Relaxed structures: In3GaP4

A uniaxial stress strained In3GaP4 along [110]. Positive strain is tensile. The atoms and the rest of the lattice relaxed, so that the only stress is the imposed one.

In3GaP4 (P-43m), -1% uniaxial strain along [110], relaxed in PBE (VASP):
{"group": "Cmm2", "cell": {"a": 8.182, "b": 8.267, "c": 5.873}, "sites": [["Ga", "2b", 0, 0.5, 0.5001], ["In", "2a", 0, 0, 0.5013], ["In", "4c", 0.25, 0.25, 0.0008], ["P", "4d", 0.2393, 0.5, 0.26], ["P", "4e", 0, 0.261, 0.7384]]}

In3GaP4 (P-43m), -2% uniaxial strain along [110], relaxed in PBE (VASP):
{"group": "Cmm2", "cell": {"a": 8.1, "b": 8.269, "c": 5.901}, "sites": [["Ga", "2b", 0, 0.5, 0.5003], ["In", "2a", 0, 0, 0.5027], ["In", "4c", 0.25, 0.25, 0.0017], ["P", "4d", 0.2394, 0.5, 0.2592], ["P", "4e", 0, 0.2612, 0.7376]]}

In3GaP4 (P-43m), -3% uniaxial strain along [110], relaxed in PBE (VASP):
{"group": "Cmm2", "cell": {"a": 8.017, "b": 8.271, "c": 5.929}, "sites": [["Ga", "2b", 0, 0.5, 0.5004], ["In", "2a", 0, 0, 0.5041], ["In", "4c", 0.25, 0.25, 0.0025], ["P", "4d", 0.2396, 0.5, 0.2584], ["P", "4e", 0, 0.2615, 0.7368]]}

In3GaP4 (P-43m), -3% uniaxial strain along [110], other dimensions held, relaxed in PBE (VASP):
{"group": "Cmm2", "cell": {"a": 8.017, "b": 8.265, "c": 5.844}, "sites": [["Ga", "2b", 0, 0.5, 0.5004], ["In", "2a", 0, 0, 0.5043], ["In", "4c", 0.25, 0.25, 0.0026], ["P", "4d", 0.2396, 0.5, 0.2585], ["P", "4e", 0, 0.2616, 0.7366]]}
